Ca3MoO6 (R3)

Ca3MoO6 was built from Mg3MoO6 (R3) by replacing Mg by Ca.

We optimised the atoms and lattice with plane-wave r2SCAN in our DFT code, keeping the symmetry. We then ran the hybrid HSE06 (our DFT code) and RPA@r2SCAN (VASP) on the result. For comparison we relaxed it with PBEsol (our DFT code).

Computing times, on virtual CPUs of a shared AMD EPYC server
Method | k-points | One run
r2SCAN (our DFT code) | 6×6×6 | 63 s on 1 CPU
PBEsol (our DFT code) | 6×6×6 | 36 s on 1 CPU
HSE06 (our DFT code) | 3×3×3 | 41 s on 1 CPU
RPA@r2SCAN (VASP) | n/a | not given
HSE06+BSE (VASP) | 6×6×6 | not given
One run is the wall time to compute the 10-atom cell from scratch, at fixed geometry with those k-points, plus any analysis of its bands, orbitals and charges, which differs between methods. Semilocal runs correct the energies, forces and stresses of HSE06 (our DFT code) for a coarse k-mesh, and a single run's time leaves them out. The time of a method with +BSE in its name includes its semilocal bands and screening, but not the run whose gap it borrows. The RPA's time for a cell covers about twenty starts of its program, on the primitive cell and several k-meshes, which count as one run.

The RPA's numerical error is about 5 meV per atom in a crystal with a clear gap and 15 in one without, or at times three times that, so it doesn't resolve smaller differences. The HSE06 k-mesh is coarse, which can put its gap about 0.05 eV off.

data_Ca3MoO6
_symmetry_space_group_name_H-M 'R3'
_symmetry_Int_Tables_number 146
_cell_length_a 5.653
_cell_length_b 5.653
_cell_length_c 14.379
_cell_angle_alpha 90
_cell_angle_beta 90
_cell_angle_gamma 120
loop_
_atom_site_label
_atom_site_fract_x
_atom_site_fract_y
_atom_site_fract_z
O1 0.3552 0.0778 0.1068
O2 0.3057 0.3857 0.286
Ca1 0 0 0.9906
Ca2 0 0 0.2155
Ca3 0 0 0.491
Mo1 0 0 0.7074

Ca has 6 O at 2.24 to 2.48 Å; Mo has 6 O at 1.88 to 1.97 Å.

Property | Method and value
Band gap (eV) | r2SCAN gives 3.06, HSE06 gives 4.12, PBEsol gives 2.75
Formation energy (eV/atom) | r2SCAN gives −2.914, PBEsol gives −2.763, RPA@r2SCAN gives −2.837
Volume per atom (Å³) | r2SCAN gives 13.27, PBEsol gives 13.09
Mean static permittivity | r2SCAN gives 17.0, PBEsol gives 17.9
Bulk modulus (GPa) | PBEsol gives 113
Harmonic-mean electron mass (m_e) | HSE06 gives 2.452

In r2SCAN the gap is indirect; the valence edge is mainly O p; the conduction edge is mainly Mo d. Excitons were added by the Bethe-Salpeter equation (HSE06+BSE, in VASP), on r2SCAN bands moved rigidly to the gap of HSE06. In tests, such excitons' binding energies lay 10 to 90% above those of published calculations. The ions are held still. In a polar crystal their screening weakens the real binding, at times severalfold if it is well under 1 eV. HSE06's gap is often 1 to 3 eV too narrow in a wide-gap crystal, and about 1 eV in a thin film, which puts the excitons too low by as much, and an index up to 15% too high. In HSE06+BSE, the lowest direct exciton's binding energy is 1.68 eV and the lowest bright exciton's energy is 3.13 eV. The binding energy counts from the smallest direct gap, and that exciton is dark or weak. The cohesive energies that follow leave out zero-point motion and spin-orbit coupling. Auxiliary-field quantum Monte Carlo (AFQMC, in our DFT code with VASP) gives a cohesive energy of 5.69 ± 0.09 eV/atom at the r2SCAN geometry, while PBEsol gives 6.14, r2SCAN gives 5.80, Hartree-Fock gives 3.24 and the RPA on Hartree-Fock's orbitals gives 5.12.

At 0 K, r2SCAN finds no imaginary vibration at the zone centre.